Crystal record: Mn2Ni5Co (P3m1)

Mn2Ni5Co was derived from Mn2Fe5Co (P3m1; itself made from MnFe3 by substitution) by replacing Fe by Ni.

How was it computed?
The geometry is from r2SCAN (VASP, 500 eV cutoff) under symmetry constraints. Values from PBEsol (VASP) and the machine-learned potential SevenNet-l3i5 follow a separate relaxation.

Computing times, on virtual CPUs of a shared Intel Xeon server
Method | k-points | One run
r2SCAN (VASP) | 17×17×3 | not given
r2SCAN (GPAW) | 17×17×3 | 29 min on 8 CPUs
PBEsol (VASP) | 17×17×3 | not given
SevenNet-l3i5 | n/a | under 1 s on 1 CPU
One run is the wall time to compute the 8-atom cell from scratch, at fixed geometry with those k-points, plus any analysis of its bands, orbitals and charges, which differs between methods.

r2SCAN tends to overstate a metal's moments. The formation energy's elemental references include antiferromagnetic fcc Mn. The density of states is a broadened average over interpolated bands, and can be 20% or more from the value at the Fermi level itself. The spins were started parallel, and another order may lie lower.

Where are the atoms?
The crystal is trigonal (P3m1). Its primitive cell in extended XYZ format, in Å:
8
Lattice="2.575 0 0 -1.2875 2.23 0 0 0 16.0497" pbc="T T T"
Mn 1.288 0.743 0.009
Mn 1.288 0.743 8.024
Ni 1.288 0.743 4.021
Ni 0 1.487 2.044
Ni 0 1.487 5.999
Ni 1.288 0.743 12.031
Ni 0 1.487 10.044
Co 0 1.487 14.003

What is known of its stability?
At 0 K, SevenNet-l3i5 finds no imaginary vibration at the zone centre. In r2SCAN it is unstable against its elements.

What does the calculation predict?
Formation energy (eV/atom): r2SCAN gives 0.031, PBEsol gives 0.017, SevenNet-l3i5 gives 0.071
Spin moment per atom (μB): r2SCAN gives 1.58, PBEsol gives 0.42
Volume per atom (Å³): r2SCAN gives 11.52, PBEsol gives 10.30, SevenNet-l3i5 gives 10.58
Bulk modulus (GPa): SevenNet-l3i5 gives 285
Density of states at E_F (states/eV per atom): r2SCAN gives 0.84, PBEsol gives 1.55

It has no band gap in r2SCAN, and the states at the Fermi level are mainly Ni d. The force field MEAM disagrees on the bulk modulus, giving 176 GPa.